Relaxed structures: WMoSe4

In WMoSe4, every W atom was replaced by V, Nb or Re. Each began in the structure of WMoSe4, and the atoms and the lattice relaxed within its symmetry.

VMoSe4 (P21/m), spin-polarized, relaxed in PBE+D3(BJ) (GPAW):
{"group": "P2_1/m", "cell": {"a": 5.829, "b": 3.272, "c": 12.559, "beta": 97.87}, "sites": [["Mo", "2e", 0.1951, 0.25, 0.0064], ["Se", "2e", 0.0432, 0.25, 0.3753], ["Se", "2e", 0.1276, 0.75, 0.1493], ["Se", "2e", 0.3894, 0.75, 0.8852], ["Se", "2e", 0.4545, 0.25, 0.6284], ["V", "2e", 0.2562, 0.75, 0.4995]]}

VMoSe4 (P21/m), held on the lattice of WMoSe4, spin-polarized, relaxed in PBE+D3(BJ) (GPAW):
{"group": "P2_1/m", "cell": {"a": 5.908, "b": 3.276, "c": 12.582, "beta": 94.85}, "sites": [["Mo", "2e", 0.193, 0.25, 0.0061], ["Se", "2e", 0.0577, 0.25, 0.3806], ["Se", "2e", 0.1109, 0.75, 0.1481], ["Se", "2e", 0.4041, 0.75, 0.8875], ["Se", "2e", 0.4413, 0.25, 0.6302], ["V", "2e", 0.2682, 0.75, 0.4998]]}
